Relaxed structures: UNi2Al3

One point defect at a time was put into UNi2Al3: Al vacancy (site 1 of 2); Al vacancy (site 2 of 2); Ni-on-U antisite. The perfect cell has 36 atoms. In each cell the atoms and the lattice relaxed.

UNi2Al3 (Cmmm), spin-polarized, relaxed in PBEsol:
{"group": "Cmmm", "cell": {"a": 5.123, "b": 8.869, "c": 3.997}, "sites": [["Al", "2c", 0, 0.5, 0.5], ["Al", "4f", 0.25, 0.25, 0.5], ["Ni", "4i", 0, 0.333, 0], ["U", "2a", 0, 0, 0]]}

A neutral Al vacancy (site 1 of 2) in UNi2Al3 (Cmmm), 36-atom cell, spin-polarized, relaxed in PBEsol:
{"group": "Immm", "cell": {"a": 8.085, "b": 8.651, "c": 15.309}, "sites": [["Al", "2a", 0, 0, 0], ["Al", "4i", 0, 0, 0.3458], ["Al", "4j", 0, 0.5, 0.1678], ["Al", "8l", 0, 0.2472, 0.2519], ["Al", "8l", 0, 0.2495, 0.084], ["Al", "8l", 0, 0.2856, 0.4179], ["Ni", "8n", 0.2468, 0.1663, 0], ["Ni", "16o", 0.2493, 0.1689, 0.3358], ["U", "4f", 0.2483, 0.5, 0], ["U", "8m", 0.2418, 0, 0.1706]]}

A neutral Al vacancy (site 1 of 2) in UNi2Al3 (Cmmm), 36-atom cell, spin-polarized, relaxed in r2SCAN:
{"group": "Immm", "cell": {"a": 8.08, "b": 8.876, "c": 15.531}, "sites": [["Al", "2a", 0, 0, 0], ["Al", "4i", 0, 0, 0.3394], ["Al", "4j", 0, 0.5, 0.1678], ["Al", "8l", 0, 0.2489, 0.2514], ["Al", "8l", 0, 0.2506, 0.0838], ["Al", "8l", 0, 0.267, 0.4184], ["Ni", "8n", 0.2469, 0.1676, 0], ["Ni", "16o", 0.25, 0.1669, 0.3343], ["U", "4f", 0.2498, 0.5, 0], ["U", "8m", 0.2462, 0, 0.1679]]}

A neutral Al vacancy (site 2 of 2) in UNi2Al3 (Cmmm), 36-atom cell, spin-polarized, relaxed in PBEsol:
{"group": "C2/m", "cell": {"a": 17.272, "b": 8.092, "c": 8.788, "beta": 119.37}, "sites": [["Al", "2a", 0, 0, 0], ["Al", "2c", 0, 0, 0.5], ["Al", "2d", 0, 0.5, 0.5], ["Al", "4i", 0.0635, 0.5, 0.8344], ["Al", "4i", 0.0836, 0, 0.8331], ["Al", "4i", 0.147, 0.5, 0.164], ["Al", "4i", 0.1666, 0, 0.1685], ["Al", "4i", 0.1667, 0.5, 0.6834], ["Al", "4i", 0.1734, 0, 0.6776], ["Al", "4i", 0.245, 0.5, 0.497], ["Ni", "8j", 0.0827, 0.2468, 0.0001], ["Ni", "8j", 0.0832, 0.2503, 0.671], ["Ni", "8j", 0.2476, 0.2502, 0.3279], ["U", "4e", 0.25, 0.25, 0], ["U", "8j", 0.0857, 0.2403, 0.3421]]}

A neutral Al vacancy (site 2 of 2) in UNi2Al3 (Cmmm), 36-atom cell, spin-polarized, relaxed in r2SCAN:
{"group": "C2/m", "cell": {"a": 17.8, "b": 8.08, "c": 8.915, "beta": 119.68}, "sites": [["Al", "2a", 0, 0, 0], ["Al", "2c", 0, 0, 0.5], ["Al", "2d", 0, 0.5, 0.5], ["Al", "4i", 0.0741, 0.5, 0.8355], ["Al", "4i", 0.0837, 0, 0.8331], ["Al", "4i", 0.1566, 0.5, 0.1639], ["Al", "4i", 0.1661, 0.5, 0.6729], ["Al", "4i", 0.1673, 0, 0.1679], ["Al", "4i", 0.17, 0, 0.6721], ["Al", "4i", 0.2475, 0.5, 0.4978], ["Ni", "8j", 0.0838, 0.2501, 0.669], ["Ni", "8j", 0.0843, 0.247, 0.0003], ["Ni", "8j", 0.2492, 0.2501, 0.331], ["U", "4e", 0.25, 0.25, 0], ["U", "8j", 0.0842, 0.2456, 0.3367]]}

A neutral Ni-on-U antisite in UNi2Al3 (Cmmm), 36-atom cell, spin-polarized, relaxed in PBEsol:
{"group": "Imm2", "cell": {"a": 8.889, "b": 15.385, "c": 7.949}, "sites": [["Al", "2a", 0, 0, 0.2563], ["Al", "2a", 0, 0, 0.7524], ["Al", "4d", 0, 0.3311, 0.2488], ["Al", "4d", 0, 0.3334, 0.7614], ["Al", "8e", 0.2478, 0.0842, 0.7501], ["Al", "8e", 0.2494, 0.2504, 0.7542], ["Al", "8e", 0.2494, 0.0833, 0.2598], ["Ni", "2b", 0, 0.5, 0.8338], ["Ni", "4c", 0.169, 0, 0.5051], ["Ni", "4c", 0.171, 0, 0.0044], ["Ni", "8e", 0.1622, 0.3384, 0.5042], ["Ni", "8e", 0.1696, 0.3312, 0.005], ["U", "2b", 0, 0.5, 0.5097], ["U", "4d", 0, 0.1656, 0.005], ["U", "4d", 0, 0.1676, 0.5053]]}

A neutral Ni-on-U antisite in UNi2Al3 (Cmmm), 36-atom cell, spin-polarized, relaxed in r2SCAN (doubtful):
{"group": "Imm2", "cell": {"a": 8.974, "b": 15.584, "c": 7.987}, "sites": [["Al", "2a", 0, 0, 0.2563], ["Al", "2a", 0, 0, 0.7364], ["Al", "4d", 0, 0.3312, 0.7519], ["Al", "4d", 0, 0.3349, 0.2387], ["Al", "8e", 0.2476, 0.0843, 0.2479], ["Al", "8e", 0.2483, 0.4175, 0.2422], ["Al", "8e", 0.2491, 0.2508, 0.2464], ["Ni", "2b", 0, 0.5, 0.1495], ["Ni", "4c", 0.1669, 0, 0.9962], ["Ni", "4c", 0.1841, 0, 0.4948], ["Ni", "8e", 0.1612, 0.3378, 0.4965], ["Ni", "8e", 0.1676, 0.3339, 0.9952], ["U", "2b", 0, 0.5, 0.4952], ["U", "4d", 0, 0.165, 0.9949], ["U", "4d", 0, 0.1678, 0.4954]]}
